Relaxed structures: Mn2Co3Ge

In Mn2Co3Ge, every Ge atom was replaced by Si or Sn. Each began in the structure of Mn2Co3Ge, and the atoms and the lattice relaxed within its symmetry.

Mn2Co3Ge (P-3m1), spin-polarized, relaxed in r2SCAN (VASP):
{"group": "P-3m1", "cell": {"a": 4.014, "c": 4.94}, "sites": [["Co", "1a", 0, 0, 0], ["Co", "2d", "1/3", "2/3", 0.6697], ["Ge", "1b", 0, 0, 0.5], ["Mn", "2d", "1/3", "2/3", 0.1677]]}

Mn2Co3Si (P-3m1), spin-polarized, relaxed in PBEsol (VASP):
{"group": "P-3m1", "cell": {"a": 3.94, "c": 4.848}, "sites": [["Co", "1a", 0, 0, 0], ["Co", "2d", "1/3", "2/3", 0.6658], ["Mn", "2d", "1/3", "2/3", 0.1694], ["Si", "1b", 0, 0, 0.5]]}

Mn2Co3Sn (P-3m1), spin-polarized, relaxed in PBEsol (VASP):
{"group": "P-3m1", "cell": {"a": 4.09, "c": 5.082}, "sites": [["Co", "1a", 0, 0, 0], ["Co", "2d", "1/3", "2/3", 0.6895], ["Mn", "2d", "1/3", "2/3", 0.1631], ["Sn", "1b", 0, 0, 0.5]]}

Mn2Co3Sn (P-3m1), held on the lattice of Mn2Co3Ge, spin-polarized, relaxed in r2SCAN (VASP):
{"group": "P-3m1", "cell": {"a": 4.014, "c": 4.94}, "sites": [["Co", "1a", 0, 0, 0], ["Co", "2d", "1/3", "2/3", 0.6846], ["Mn", "2d", "1/3", "2/3", 0.1647], ["Sn", "1b", 0, 0, 0.5]]}

Mn2Co3Sn (P-3m1), held on the lattice of Mn2Co3Ge, spin-polarized, relaxed in PBEsol (VASP):
{"group": "P-3m1", "cell": {"a": 3.984, "c": 4.904}, "sites": [["Co", "1a", 0, 0, 0], ["Co", "2d", "1/3", "2/3", 0.6882], ["Mn", "2d", "1/3", "2/3", 0.1655], ["Sn", "1b", 0, 0, 0.5]]}
